Relaxed structures: Si3C2Ge

In Si3C2Ge, one Ge atom in 4 was replaced by As, Sb or Bi. All runs used one cell of 24 atoms, in which the atoms and the lattice relaxed.

Si3C2Ge (P3m1), relaxed in PBEsol (GPAW):
{"group": "P3m1", "cell": {"a": 3.277, "c": 8.898}, "sites": [["C", "1a", 0, 0, 0.1344], ["C", "1a", 0, 0, 0.9571], ["Ge", "1b", "1/3", "2/3", 0.8756], ["Si", "1b", "1/3", "2/3", 0.6067], ["Si", "1c", "2/3", "1/3", 0.2065], ["Si", "1c", "2/3", "1/3", 0.4696]]}

As substituting for Ge in Si3C2Ge (P3m1), 1 in 4, relaxed in PBEsol (GPAW):
{"group": "P3m1", "cell": {"a": 6.594, "c": 8.854}, "sites": [["As", "1a", 0, 0, 0.8719], ["C", "1b", "1/3", "2/3", 0.1347], ["C", "1b", "1/3", "2/3", 0.9575], ["C", "3d", 0.3322, 0.1661, 0.1352], ["C", "3d", 0.3363, 0.1682, 0.959], ["Ge", "3d", 0.0026, 0.5013, 0.8737], ["Si", "1a", 0, 0, 0.5988], ["Si", "1c", "2/3", "1/3", 0.2051], ["Si", "1c", "2/3", "1/3", 0.4689], ["Si", "3d", 0.1671, 0.3342, 0.2087], ["Si", "3d", 0.1693, 0.3385, 0.4725], ["Si", "3d", 0.5019, 0.0038, 0.6053]]}

Sb substituting for Ge in Si3C2Ge (P3m1), 1 in 4, relaxed in PBEsol (GPAW):
{"group": "P3m1", "cell": {"a": 6.638, "c": 8.914}, "sites": [["C", "1b", "1/3", "2/3", 0.1325], ["C", "1b", "1/3", "2/3", 0.9569], ["C", "3d", 0.3336, 0.1668, 0.1386], ["C", "3d", 0.3439, 0.1719, 0.9633], ["Ge", "3d", 0.5002, 0.0003, 0.8783], ["Sb", "1a", 0, 0, 0.8534], ["Si", "1a", 0, 0, 0.5604], ["Si", "1c", "2/3", "1/3", 0.2093], ["Si", "1c", "2/3", "1/3", 0.4703], ["Si", "3d", 0.1686, 0.3372, 0.2095], ["Si", "3d", 0.1805, 0.3611, 0.4718], ["Si", "3d", 0.5054, 0.0108, 0.6109]]}

Bi substituting for Ge in Si3C2Ge (P3m1), 1 in 4, relaxed in PBEsol (GPAW):
24
Lattice="6.5836 -0.0044 0.0024 -3.2956 5.7652 -0.1729 0.0032 -0.2629 8.9749" pbc="T T T"
C 1.635 4.761 1.028
C -1.657 4.751 1.141
C -0.007 1.881 1.184
C 3.281 1.88 1.184
Si -1.654 2.844 1.803
Si 1.634 2.885 1.774
Si 3.304 -0.037 1.88
Si 6.558 -0.043 1.884
Si 4.939 2.635 4.127
Si 1.601 3.313 4.095
Si 3.229 5.612 4.06
Si 3.359 -0.101 4.229
Si 1.635 1.207 4.821
Si -0.218 3.836 5.415
Si 3.455 3.769 5.401
Si 4.957 0.858 5.511
Bi 1.641 0.496 7.488
Ge -0.014 3.439 7.799
Ge 3.294 3.44 7.8
Ge 4.932 0.602 7.892
C 1.639 4.448 8.439
C -0.062 1.591 8.602
C 3.342 1.592 8.601
C -1.651 4.286 8.592
